Relaxed structures: Ti7NbN8

The amount of Bi in Ti7NbN8 was varied, by putting it in place of one Ti atom (site 1 of 4) in cells of 64 and 16 atoms. In each cell the atoms and the lattice relaxed.

Ti7NbN8 (R-3m), relaxed in HISS:
{"group": "R-3m", "cell": {"a": 2.974, "c": 58.69}, "sites": [["N", "6c", 0, 0, 0.0617], ["N", "6c", 0, 0, 0.1901], ["N", "6c", 0, 0, 0.3128], ["N", "6c", 0, 0, 0.4363], ["Nb", "3b", 0, 0, 0.5], ["Ti", "3a", 0, 0, 0], ["Ti", "6c", 0, 0, 0.1238], ["Ti", "6c", 0, 0, 0.2512], ["Ti", "6c", 0, 0, 0.3746]]}

Bi substituting for Ti (site 1 of 4) in Ti7NbN8 (R-3m), 3.57% Bi, relaxed in r2SCAN:
{"group": "R3m", "cell": {"a": 6.06, "c": 59.505}, "sites": [["Bi", "3a", 0, 0, 0.7496], ["N", "3a", 0, 0, 0.0614], ["N", "3a", 0, 0, 0.1892], ["N", "3a", 0, 0, 0.3119], ["N", "3a", 0, 0, 0.4368], ["N", "3a", 0, 0, 0.564], ["N", "3a", 0, 0, 0.6864], ["N", "3a", 0, 0, 0.8094], ["N", "3a", 0, 0, 0.9381], ["N", "9b", 0.0009, 0.5004, 0.312], ["N", "9b", 0.0011, 0.5006, 0.686], ["N", "9b", 0.0034, 0.5017, 0.1905], ["N", "9b", 0.0053, 0.5027, 0.8123], ["N", "9b", 0.0188, 0.5094, 0.0598], ["N", "9b", 0.1667, 0.3334, 0.2713], ["N", "9b", 0.1675, 0.3349, 0.8971], ["N", "9b", 0.1785, 0.3569, 0.7716], ["Nb", "3a", 0, 0, 0.5001], ["Nb", "9b", 0.0227, 0.5113, 0.5008], ["Ti", "3a", 0, 0, 0.1259], ["Ti", "3a", 0, 0, 0.251], ["Ti", "3a", 0, 0, 0.3724], ["Ti", "3a", 0, 0, 0.6249], ["Ti", "3a", 0, 0, 0.8773], ["Ti", "3a", 0, 0, 0.9993], ["Ti", "9b", 0.0003, 0.5001, 0.625], ["Ti", "9b", 0.0013, 0.5006, 0.9992], ["Ti", "9b", 0.0146, 0.5073, 0.1254], ["Ti", "9b", 0.1668, 0.3336, 0.2101], ["Ti", "9b", 0.1676, 0.3352, 0.5844], ["Ti", "9b", 0.1678, 0.3357, 0.0823], ["Ti", "9b", 0.1715, 0.343, 0.7063]]}

Bi substituting for Ti (site 1 of 4) in Ti7NbN8 (R-3m), 3.57% Bi, relaxed in PBEsol:
{"group": "R3m", "cell": {"a": 6.02, "c": 59.093}, "sites": [["Bi", "3a", 0, 0, 0.7494], ["N", "3a", 0, 0, 0.0615], ["N", "3a", 0, 0, 0.1893], ["N", "3a", 0, 0, 0.3119], ["N", "3a", 0, 0, 0.4368], ["N", "3a", 0, 0, 0.564], ["N", "3a", 0, 0, 0.6864], ["N", "3a", 0, 0, 0.8102], ["N", "3a", 0, 0, 0.938], ["N", "9b", 0.0008, 0.5004, 0.312], ["N", "9b", 0.0013, 0.5007, 0.6859], ["N", "9b", 0.0022, 0.5011, 0.1904], ["N", "9b", 0.0023, 0.5011, 0.8123], ["N", "9b", 0.0196, 0.5098, 0.0597], ["N", "9b", 0.1667, 0.3334, 0.2713], ["N", "9b", 0.1673, 0.3345, 0.8971], ["N", "9b", 0.1781, 0.3562, 0.7718], ["Nb", "3a", 0, 0, 0.5004], ["Nb", "9b", 0.0142, 0.5071, 0.5009], ["Ti", "3a", 0, 0, 0.1262], ["Ti", "3a", 0, 0, 0.251], ["Ti", "3a", 0, 0, 0.3722], ["Ti", "3a", 0, 0, 0.6248], ["Ti", "3a", 0, 0, 0.8772], ["Ti", "3a", 0, 0, 0.9993], ["Ti", "9b", 0.0002, 0.5001, 0.625], ["Ti", "9b", 0.0011, 0.5005, 0.9991], ["Ti", "9b", 0.0125, 0.5063, 0.1253], ["Ti", "9b", 0.167, 0.334, 0.2101], ["Ti", "9b", 0.1674, 0.3347, 0.0823], ["Ti", "9b", 0.1674, 0.3348, 0.5843], ["Ti", "9b", 0.1716, 0.3432, 0.7063]]}

Bi substituting for Ti (site 1 of 4) in Ti7NbN8 (R-3m), 14.3% Bi, relaxed in r2SCAN:
16
Lattice="1.5235 2.6388 0 -1.5235 2.6388 0 0 -1.7592 21.6428" pbc="T T T"
N 0.083 3.467 0.648
Ti 0.083 1.708 2.049
N 0.083 -0.051 2.902
Bi 0.083 1.708 5.526
N 0.083 1.708 7.772
Ti 0.083 -0.051 8.793
N 0.083 3.467 10.017
Nb 0.083 1.708 11.337
N 0.083 -0.051 12.689
Ti 0.083 3.467 13.867
N 0.083 1.708 15.075
Ti 0.083 -0.051 16.282
N 0.083 3.467 17.488
Ti 0.083 1.708 18.714
N 0.083 -0.051 19.91
Ti -1.44 0.828 21.102

Bi substituting for Ti (site 1 of 4) in Ti7NbN8 (R-3m), 14.3% Bi, relaxed in PBEsol:
16
Lattice="1.5138 2.6219 0 -1.5138 2.6219 0 0 -1.748 21.3661" pbc="T T T"
N 0.083 3.445 0.686
Ti 0.083 1.697 2.038
N 0.083 -0.051 2.932
Bi 0.083 1.697 5.374
N 0.083 1.697 7.634
Ti 0.083 -0.051 8.648
N 0.083 3.445 9.871
Nb 0.083 1.697 11.175
N 0.083 -0.051 12.509
Ti 0.083 3.445 13.687
N 0.083 1.697 14.881
Ti 0.083 -0.051 16.075
N 0.083 3.445 17.277
Ti 0.083 1.697 18.495
N 0.083 -0.051 19.676
Ti -1.431 0.823 20.858

Bi substituting for Ti (site 1 of 4) in Ti7NbN8 (R-3m), 14.3% Bi, relaxed in HSE06:
16
Lattice="1.5158 2.6255 0 -1.5158 2.6255 0 0 -1.7503 21.525" pbc="T T T"
N 0.083 3.449 0.634
Ti 0.083 1.699 2.035
N 0.083 -0.051 2.876
Bi 0.083 1.699 5.51
N 0.083 1.699 7.754
Ti 0.083 -0.051 8.754
N 0.083 3.449 9.968
Nb 0.083 1.699 11.297
N 0.083 -0.051 12.636
Ti 0.083 3.449 13.778
N 0.083 1.699 14.99
Ti 0.083 -0.051 16.185
N 0.083 3.449 17.385
Ti 0.083 1.699 18.601
N 0.083 -0.051 19.794
Ti -1.433 0.824 20.972

Bi substituting for Ti (site 1 of 4) in Ti7NbN8 (R-3m), 14.3% Bi, relaxed in HISS:
16
Lattice="1.5105 2.6162 0 -1.5105 2.6162 0 0 -1.7441 21.4972" pbc="T T T"
N 0.083 3.437 0.622
Ti 0.083 1.693 2.031
N 0.083 -0.051 2.853
Bi 0.083 1.693 5.522
N 0.083 1.693 7.747
Ti 0.083 -0.051 8.742
N 0.083 3.437 9.946
Nb 0.083 1.693 11.289
N 0.083 -0.051 12.634
Ti 0.083 3.437 13.757
N 0.083 1.693 14.975
Ti 0.083 -0.051 16.171
N 0.083 3.437 17.362
Ti 0.083 1.693 18.573
N 0.083 -0.051 19.768
Ti -1.428 0.821 20.939
